Relaxed structures: WMoGeSi3

The amount of Zn in strained WMoGeSi3 was varied, by putting it in place of one Si atom (next to 4 Ge, 4 Mo, 1 Si and 1 W) in cells of 24 and 12 atoms. In each cell the atoms and the lattice normal to the strained plane relaxed.

WMoGeSi3 (P4mm), under +2% of biaxial strain in the (001) plane, relaxed in LDA (VASP):
{"group": "P4mm", "cell": {"a": 3.277, "c": 7.825}, "sites": [["Ge", "1a", 0, 0, 0.6643], ["Mo", "1a", 0, 0, 0.0021], ["Si", "1a", 0, 0, 0.3317], ["Si", "1b", 0.5, 0.5, 0.1654], ["Si", "1b", 0.5, 0.5, 0.8419], ["W", "1b", 0.5, 0.5, 0.4946]]}

WMoGeSi3 (P4mm), under +2% of biaxial strain in the (001) plane, relaxed in r2SCAN (GPAW):
{"group": "P4mm", "cell": {"a": 3.277, "c": 7.884}, "sites": [["Ge", "1a", 0, 0, 0.6641], ["Mo", "1a", 0, 0, 0.0021], ["Si", "1a", 0, 0, 0.3315], ["Si", "1b", 0.5, 0.5, 0.1658], ["Si", "1b", 0.5, 0.5, 0.8425], ["W", "1b", 0.5, 0.5, 0.494]]}

WMoGeSi3 (P4mm), under +2% of biaxial strain in the (001) plane, relaxed in rev-vdW-DF2 (CP2K):
{"group": "P4mm", "cell": {"a": 3.277, "c": 7.981}, "sites": [["Ge", "1a", 0, 0, 0.6633], ["Mo", "1a", 0, 0, 0.0028], ["Si", "1a", 0, 0, 0.3315], ["Si", "1b", 0.5, 0.5, 0.1666], ["Si", "1b", 0.5, 0.5, 0.8437], ["W", "1b", 0.5, 0.5, 0.4921]]}

Zn substituting for Si (next to 4 Ge, 4 Mo, 1 Si and 1 W) in WMoGeSi3 (P4mm), under +2% of biaxial strain in the (001) plane, 8.33% Zn, relaxed in LDA (VASP):
{"group": "I4mm", "cell": {"a": 6.554, "c": 15.761}, "sites": [["Ge", "8c", 0.2465, 0.2465, 0.9166], ["Mo", "8c", 0.2448, 0.2448, 0.2474], ["Si", "2a", 0, 0, 0.1672], ["Si", "2a", 0, 0, 0.33], ["Si", "2a", 0, 0, 0.6718], ["Si", "4b", 0, 0.5, 0.1674], ["Si", "4b", 0, 0.5, 0.3284], ["Si", "8c", 0.2487, 0.2487, 0.5844], ["W", "2a", 0, 0, 0.005], ["W", "2a", 0, 0, 0.5036], ["W", "4b", 0, 0.5, 0.0029], ["Zn", "2a", 0, 0, 0.8317]]}

Zn substituting for Si (next to 4 Ge, 4 Mo, 1 Si and 1 W) in WMoGeSi3 (P4mm), under +2% of biaxial strain in the (001) plane, 8.33% Zn, relaxed in rev-vdW-DF2 (CP2K):
{"group": "I4mm", "cell": {"a": 6.554, "c": 16.098}, "sites": [["Ge", "8c", 0.2469, 0.2469, 0.9173], ["Mo", "8c", 0.2449, 0.2449, 0.2467], ["Si", "2a", 0, 0, 0.1667], ["Si", "2a", 0, 0, 0.3289], ["Si", "2a", 0, 0, 0.6712], ["Si", "4b", 0, 0.5, 0.1666], ["Si", "4b", 0, 0.5, 0.3273], ["Si", "8c", 0.249, 0.249, 0.5845], ["W", "2a", 0, 0, 0.0063], ["W", "2a", 0, 0, 0.5049], ["W", "4b", 0, 0.5, 0.0043], ["Zn", "2a", 0, 0, 0.8315]]}

Zn substituting for Si (next to 4 Ge, 4 Mo, 1 Si and 1 W) in WMoGeSi3 (P4mm), under +2% of biaxial strain in the (001) plane, 16.7% Zn, relaxed in LDA (VASP):
12
Lattice="3.2771 -3.2771 0 3.2771 3.2771 0 0 3.2771 7.9383" pbc="T T T"
Mo 3.277 0 0.07
Mo 3.277 3.277 0.07
Si 1.639 1.639 1.306
Si 4.916 1.639 1.255
Si 3.277 0 2.627
Si 3.277 3.277 2.627
W 1.639 1.639 3.887
W 4.916 1.639 3.907
Ge 3.277 0 5.308
Ge 3.277 3.277 5.308
Zn 1.639 1.639 6.614
Si 4.916 1.639 6.712

Zn substituting for Si (next to 4 Ge, 4 Mo, 1 Si and 1 W) in WMoGeSi3 (P4mm), under +2% of biaxial strain in the (001) plane, 16.7% Zn, relaxed in r2SCAN (GPAW):
12
Lattice="3.2771 -3.2771 0 3.2771 3.2771 0 0 3.2771 8.0183" pbc="T T T"
Mo 3.277 0 0.077
Mo 3.277 3.277 0.077
Si 1.639 1.639 1.326
Si 4.916 1.639 1.277
Si 3.277 0 2.649
Si 3.277 3.277 2.649
W 1.639 1.639 3.921
W 4.916 1.639 3.939
Ge 3.277 0 5.354
Ge 3.277 3.277 5.354
Zn 1.639 1.639 6.677
Si 4.916 1.639 6.79

Zn substituting for Si (next to 4 Ge, 4 Mo, 1 Si and 1 W) in WMoGeSi3 (P4mm), under +2% of biaxial strain in the (001) plane, 16.7% Zn, relaxed in rev-vdW-DF2 (CP2K):
12
Lattice="3.2771 -3.2771 0 3.2771 3.2771 0 0 3.2771 8.1271" pbc="T T T"
Mo 3.277 0 0.089
Mo 3.277 3.277 0.089
Si 4.916 1.639 1.297
Si 1.639 1.639 1.351
Si 3.277 0 2.686
Si 3.277 3.277 2.686
W 1.639 1.639 3.959
W 4.916 1.639 3.968
Ge 3.277 0 5.418
Ge 3.277 3.277 5.418
Zn 1.639 1.639 6.779
Si 4.916 1.639 6.897
